Relaxed structures: Ti8C4O3

In Ti8C4O3, one C atom in 8 (site 3 of 3) was replaced by Si, S or Ge. All runs used one cell of 30 atoms, in which the atoms and the lattice relaxed.

Ti8C4O3 (C2/m), relaxed in r2SCAN:
{"group": "C2/m", "cell": {"a": 8.569, "b": 8.603, "c": 6.043, "beta": 134.84}, "sites": [["C", "2a", 0, 0, 0], ["C", "2d", 0, 0.5, 0.5], ["C", "4e", 0.25, 0.25, 0], ["O", "2b", 0, 0.5, 0], ["O", "4f", 0.25, 0.25, 0.5], ["Ti", "4g", 0, 0.2374, 0], ["Ti", "4h", 0, 0.2584, 0.5], ["Ti", "4i", 0.243, 0.5, 0.9886], ["Ti", "4i", 0.2488, 0.5, 0.515]]}

Ti8C4O3 (C2/m), relaxed in PBEsol:
{"group": "C2/m", "cell": {"a": 8.503, "b": 8.533, "c": 6.001, "beta": 134.83}, "sites": [["C", "2a", 0, 0, 0], ["C", "2d", 0, 0.5, 0.5], ["C", "4e", 0.25, 0.25, 0], ["O", "2b", 0, 0.5, 0], ["O", "4f", 0.25, 0.25, 0.5], ["Ti", "4g", 0, 0.2394, 0], ["Ti", "4h", 0, 0.2579, 0.5], ["Ti", "4i", 0.2436, 0.5, 0.9892], ["Ti", "4i", 0.2477, 0.5, 0.5125]]}

Ti8C4O3 (C2/m), relaxed in HSE06:
{"group": "C2/m", "cell": {"a": 8.523, "b": 8.561, "c": 6.013, "beta": 134.81}, "sites": [["C", "2a", 0, 0, 0], ["C", "2d", 0, 0.5, 0.5], ["C", "4f", 0.25, 0.25, 0.5], ["O", "2b", 0, 0.5, 0], ["O", "4e", 0.25, 0.25, 0], ["Ti", "4g", 0, 0.2359, 0], ["Ti", "4h", 0, 0.2597, 0.5], ["Ti", "4i", 0.2416, 0.5, 0.4962], ["Ti", "4i", 0.2487, 0.5, 0.9803]]}

Si substituting for C (site 3 of 3) in Ti8C4O3 (C2/m), 1 in 8, relaxed in r2SCAN:
30
Lattice="-0.0242 -4.3439 -4.3249 -0.0195 4.4019 -4.3831 8.6952 0.0047 0.0032" pbc="T T T"
Ti 0.054 0.042 -6.606
C 2.141 0.045 -6.53
Ti 4.228 0.047 -6.455
O 4.351 2.233 -6.517
O 8.622 2.2 -6.508
Ti 2.157 2.134 -6.41
Ti 4.49 -2.019 -4.353
C 4.351 0.043 -4.36
O 8.633 0.086 -4.379
Ti 2.128 0.164 -4.423
Ti 4.366 2.1 -4.358
C 2.153 2.217 -4.368
C 6.501 2.219 -4.366
Ti 8.635 2.338 -4.374
O 4.369 4.352 -4.353
C 8.651 4.395 -4.372
Ti 8.506 -2.289 -4.321
Si 2.151 -2.156 -4.339
C 6.498 -2.154 -4.337
Ti 6.525 0.052 -4.285
Ti 2.179 4.269 -4.312
Ti 4.421 0.034 -2.253
Ti 2.149 2.3 -2.325
Ti 6.499 -2.072 -2.161
C 6.51 0.018 -2.175
Ti 6.522 2.108 -2.188
O 4.379 2.238 -2.224
O 8.651 2.205 -2.216
Ti 8.6 0.002 -2.096
Ti 6.496 -0.016 -0.064

Si substituting for C (site 3 of 3) in Ti8C4O3 (C2/m), 1 in 8, relaxed in PBEsol:
30
Lattice="-0.022 -4.3058 -4.2964 -0.0174 4.3609 -4.3518 8.6241 0.0045 -0.0007" pbc="T T T"
Ti 0.055 0.041 -6.552
C 2.127 0.042 -6.486
O 4.314 2.21 -6.476
O 8.562 2.186 -6.472
Ti 4.198 0.044 -6.421
Ti 2.14 2.121 -6.364
Ti 2.114 0.163 -4.39
Ti 8.438 -2.244 -4.298
Si 2.135 -2.138 -4.31
C 6.447 -2.136 -4.311
Ti 4.457 -2.028 -4.324
C 4.311 0.037 -4.33
Ti 6.468 0.048 -4.262
O 8.568 0.074 -4.349
Ti 4.326 2.096 -4.33
C 2.137 2.195 -4.338
C 6.45 2.198 -4.338
Ti 8.573 2.299 -4.347
Ti 2.161 4.228 -4.286
O 4.331 4.321 -4.328
C 8.588 4.358 -4.347
Ti 2.135 2.27 -2.313
Ti 4.384 0.032 -2.229
C 6.458 0.017 -2.163
Ti 6.469 2.095 -2.178
O 4.338 2.21 -2.205
O 8.586 2.185 -2.201
Ti 6.447 -2.061 -2.147
Ti 8.532 0.003 -2.096
Ti 6.449 -0.014 -0.063

Si substituting for C (site 3 of 3) in Ti8C4O3 (C2/m), 1 in 8, relaxed in HSE06:
30
Lattice="-0.0209 -4.3215 -4.2969 -0.0205 4.3878 -4.3633 8.6602 0.0004 0.0011" pbc="T T T"
C 8.592 0.054 -8.646
Ti 0.066 0.045 -6.576
O 4.341 -2.087 -6.517
C 2.134 0.05 -6.495
O 4.336 2.227 -6.483
O 8.587 2.187 -6.472
Ti 4.202 0.054 -6.414
Ti 2.141 2.116 -6.377
O 8.598 0.092 -4.362
Ti 2.113 0.169 -4.409
Ti 8.596 2.341 -4.356
Ti 8.471 -2.297 -4.288
Si 2.144 -2.144 -4.313
C 6.474 -2.144 -4.313
Ti 4.478 -1.991 -4.338
C 4.336 0.046 -4.343
Ti 6.504 0.054 -4.257
Ti 4.353 2.081 -4.336
C 2.144 2.211 -4.346
C 6.475 2.211 -4.346
Ti 2.176 4.253 -4.284
O 4.351 4.329 -4.33
Ti 4.416 0.034 -2.256
Ti 2.148 2.305 -2.316
Ti 6.475 -2.052 -2.152
C 6.485 0.017 -2.164
Ti 6.495 2.085 -2.177
O 8.613 2.194 -2.208
Ti 8.554 0 -2.073
Ti 6.465 -0.021 -0.072

S substituting for C (site 3 of 3) in Ti8C4O3 (C2/m), 1 in 8, relaxed in r2SCAN:
30
Lattice="-0.0399 -4.3348 -4.3094 -0.0093 4.3849 -4.3598 8.6896 0.0305 0.0087" pbc="T T T"
Ti 0.041 0.032 -6.56
O 4.307 -2.113 -6.486
C 2.136 0.045 -6.5
O 8.654 2.234 -6.505
Ti 4.23 0.058 -6.44
Ti 2.151 2.121 -6.369
Ti 2.17 0.166 -4.406
O 4.302 -4.308 -4.309
Ti 8.456 -2.272 -4.298
S 2.14 -2.147 -4.32
C 6.485 -2.132 -4.315
Ti 4.514 -1.992 -4.333
O -0.021 0.013 -4.33
C 4.34 0.055 -4.339
Ti 6.504 0.07 -4.273
Ti 4.373 2.12 -4.344
C 2.155 2.213 -4.345
C 6.5 2.228 -4.341
Ti 8.627 2.335 -4.338
Ti 2.141 4.259 -4.284
C 8.661 4.401 -4.343
Ti 2.16 2.304 -2.321
O 4.328 -2.14 -2.162
Ti 6.489 -2.061 -2.151
Ti 4.425 0.048 -2.234
C 6.505 0.035 -2.161
Ti 6.521 2.132 -2.17
O 8.682 2.211 -2.159
Ti 8.585 0.023 -2.087
Ti 6.506 0.001 -0.049

S substituting for C (site 3 of 3) in Ti8C4O3 (C2/m), 1 in 8, relaxed in PBEsol:
30
Lattice="-0.0362 -4.2986 -4.2786 -0.0067 4.3489 -4.3294 8.6167 0.0293 0.0028" pbc="T T T"
Ti 0.043 0.036 -6.505
C 2.122 0.045 -6.455
O 8.583 2.217 -6.464
O 4.277 -2.097 -6.443
Ti 4.201 0.055 -6.406
Ti 2.136 2.108 -6.334
Ti 2.154 0.159 -4.375
O 4.269 -4.271 -4.28
Ti 8.4 -2.24 -4.275
S 2.125 -2.129 -4.291
C 6.434 -2.115 -4.289
Ti 4.467 -1.989 -4.303
O -0.018 0.013 -4.301
C 4.306 0.055 -4.31
Ti 4.33 2.116 -4.315
C 2.14 2.194 -4.316
C 6.448 2.209 -4.315
Ti 8.567 2.302 -4.315
Ti 2.126 4.229 -4.257
C 8.591 4.363 -4.319
Ti 6.452 0.066 -4.248
Ti 2.144 2.281 -2.298
Ti 4.386 0.045 -2.21
Ti 6.466 2.116 -2.162
O 8.609 2.195 -2.153
O 4.295 -2.126 -2.147
Ti 6.437 -2.047 -2.138
C 6.452 0.035 -2.15
Ti 8.517 0.024 -2.089
Ti 6.451 0.003 -0.052

S substituting for C (site 3 of 3) in Ti8C4O3 (C2/m), 1 in 8, relaxed in HSE06:
30
Lattice="-0.0442 -4.3115 -4.2848 -0.0156 4.3606 -4.3343 8.653 0.0285 0.0197" pbc="T T T"
Ti 0.048 0.03 -6.526
C 2.118 0.044 -6.459
O 8.61 2.215 -6.452
O -0.052 -2.144 -6.434
O 4.28 -2.099 -6.447
Ti 4.189 0.058 -6.393
Ti 2.13 2.102 -6.329
Ti 2.154 0.166 -4.384
O 4.279 -4.282 -4.28
Ti 8.41 -2.269 -4.252
S 2.126 -2.136 -4.292
C 6.453 -2.122 -4.282
Ti 4.495 -1.975 -4.313
O -0.026 0.009 -4.305
C 4.317 0.052 -4.312
Ti 4.355 2.099 -4.315
C 2.14 2.2 -4.317
C 6.467 2.214 -4.307
Ti 8.579 2.329 -4.3
Ti 2.127 4.233 -4.25
C 8.617 4.376 -4.302
Ti 6.467 0.07 -4.239
Ti 2.151 2.297 -2.305
O 4.304 -2.128 -2.15
Ti 4.411 0.049 -2.228
Ti 6.457 -2.047 -2.14
C 6.475 0.034 -2.14
Ti 8.539 0.018 -2.052
Ti 6.493 2.114 -2.14
Ti 6.483 -0.003 -0.041

Ge substituting for C (site 3 of 3) in Ti8C4O3 (C2/m), 1 in 8, relaxed in r2SCAN:
30
Lattice="-0.0295 -4.3516 -4.3267 -0.0129 4.4194 -4.3949 8.7145 0.0165 0.0019" pbc="T T T"
O 4.359 -2.096 -6.552
Ti 0.057 0.045 -6.61
C 2.147 0.055 -6.541
Ti 4.236 0.066 -6.471
O 8.649 2.223 -6.527
O 4.36 2.26 -6.537
Ti 2.166 2.147 -6.402
Ti 4.522 -1.994 -4.366
C 4.365 0.061 -4.371
O 8.657 0.103 -4.383
Ti 2.143 0.192 -4.431
Ti 4.388 2.124 -4.369
C 2.162 2.231 -4.377
C 6.519 2.239 -4.376
Ti 8.649 2.355 -4.384
O 4.38 4.375 -4.37
C 8.673 4.417 -4.382
Ti 8.499 -2.299 -4.318
Ge 2.153 -2.155 -4.343
C 6.511 -2.146 -4.342
Ti 6.545 0.07 -4.292
Ti 2.18 4.269 -4.324
Ti 2.157 2.315 -2.353
Ti 4.438 0.047 -2.26
Ti 6.508 -2.065 -2.167
C 6.525 0.029 -2.179
Ti 6.542 2.123 -2.191
O 8.678 2.218 -2.216
Ti 8.613 0.011 -2.098
Ti 6.506 -0.012 -0.066

Ge substituting for C (site 3 of 3) in Ti8C4O3 (C2/m), 1 in 8, relaxed in PBEsol:
30
Lattice="-0.0273 -4.3126 -4.2983 -0.011 4.3782 -4.3644 8.6427 0.0161 -0.0019" pbc="T T T"
Ti 0.058 0.045 -6.558
O 4.32 -2.086 -6.506
C 2.132 0.053 -6.497
O 4.323 2.236 -6.496
O 8.587 2.209 -6.491
Ti 4.206 0.061 -6.437
Ti 2.149 2.134 -6.357
O 8.592 0.089 -4.353
Ti 2.127 0.19 -4.4
Ti 8.589 2.317 -4.358
C 8.608 4.381 -4.357
Ti 8.432 -2.252 -4.296
Ge 2.137 -2.136 -4.315
C 6.459 -2.128 -4.316
Ti 4.486 -2.004 -4.336
C 4.325 0.054 -4.341
Ti 6.487 0.066 -4.269
Ti 4.344 2.118 -4.341
C 2.146 2.21 -4.348
C 6.467 2.218 -4.349
Ti 2.164 4.229 -4.297
O 4.342 4.346 -4.345
Ti 2.142 2.285 -2.339
Ti 6.456 -2.053 -2.151
Ti 4.4 0.045 -2.236
C 6.472 0.028 -2.167
Ti 6.489 2.11 -2.183
O 8.611 2.199 -2.203
Ti 8.545 0.012 -2.098
Ti 6.458 -0.009 -0.065

Ge substituting for C (site 3 of 3) in Ti8C4O3 (C2/m), 1 in 8, relaxed in HSE06:
30
Lattice="-0.0253 -4.3293 -4.2983 -0.0138 4.4064 -4.3756 8.68 0.0114 -0.0013" pbc="T T T"
Ti 0.072 0.047 -6.579
O 4.347 -2.074 -6.523
C 2.141 0.061 -6.506
O 8.614 2.206 -6.49
O 4.346 2.255 -6.504
Ti 4.209 0.074 -6.433
Ti 2.148 2.13 -6.369
Ti 4.51 -1.966 -4.354
C 4.352 0.065 -4.356
O 8.623 0.112 -4.367
Ti 2.13 0.198 -4.416
C 2.153 2.225 -4.357
C 6.493 2.231 -4.357
Ti 8.61 2.356 -4.366
C 8.635 4.397 -4.359
Ti 8.465 -2.308 -4.283
Ge 2.148 -2.143 -4.318
C 6.488 -2.137 -4.319
Ti 6.524 0.073 -4.266
Ti 4.377 2.106 -4.349
Ti 2.177 4.253 -4.297
O 4.364 4.35 -4.347
Ti 4.432 0.047 -2.264
Ti 2.159 2.321 -2.344
Ti 6.485 -2.045 -2.16
C 6.5 0.028 -2.169
Ti 6.515 2.101 -2.179
O 8.64 2.207 -2.211
Ti 8.569 0.009 -2.075
Ti 6.477 -0.018 -0.073
